Relaxed structures: HfMo3N4

Biaxial strain was applied to HfMo3N4 in the (001) plane. Positive strain is tensile. Indices refer to the conventional cell of the ordered crystal (P2/m). On the hexagonal axes of the simpler crystal in which Mo and Hf aren't told apart, (001) is of the type {0001}. The atoms and the rest of the lattice relaxed, so that the only stress is the imposed one.

HfMo3N4 (P2/m), -1% biaxial strain in the (001) plane, relaxed in PBE (VASP):
{"group": "P2/m", "cell": {"a": 4.952, "b": 2.897, "c": 5.776, "beta": 90.18}, "sites": [["Hf", "1e", 0.5, 0.5, 0], ["Mo", "1a", 0, 0, 0], ["Mo", "1c", 0, 0, 0.5], ["Mo", "1h", 0.5, 0.5, 0.5], ["N", "2m", 0.3325, 0, 0.7445], ["N", "2n", 0.1614, 0.5, 0.2535]]}

HfMo3N4 (P2/m), -2% biaxial strain in the (001) plane, relaxed in PBE (VASP):
{"group": "P2/m", "cell": {"a": 4.902, "b": 2.868, "c": 5.804, "beta": 90.16}, "sites": [["Hf", "1e", 0.5, 0.5, 0], ["Mo", "1a", 0, 0, 0], ["Mo", "1c", 0, 0, 0.5], ["Mo", "1h", 0.5, 0.5, 0.5], ["N", "2m", 0.3325, 0, 0.7441], ["N", "2n", 0.1614, 0.5, 0.2537]]}

HfMo3N4 (P2/m), -3% biaxial strain in the (001) plane, relaxed in PBE (VASP):
{"group": "P2/m", "cell": {"a": 4.852, "b": 2.839, "c": 5.834, "beta": 90.15}, "sites": [["Hf", "1e", 0.5, 0.5, 0], ["Mo", "1a", 0, 0, 0], ["Mo", "1c", 0, 0, 0.5], ["Mo", "1h", 0.5, 0.5, 0.5], ["N", "2m", 0.3326, 0, 0.7437], ["N", "2n", 0.1613, 0.5, 0.2538]]}

HfMo3N4 (P2/m), -3% biaxial strain in the (001) plane, other dimensions held, relaxed in PBE (VASP):
{"group": "P2/m", "cell": {"a": 4.852, "b": 2.839, "c": 5.747, "beta": 90.19}, "sites": [["Hf", "1e", 0.5, 0.5, 0], ["Mo", "1a", 0, 0, 0], ["Mo", "1c", 0, 0, 0.5], ["Mo", "1h", 0.5, 0.5, 0.5], ["N", "2m", 0.3324, 0, 0.7441], ["N", "2n", 0.1611, 0.5, 0.2535]]}
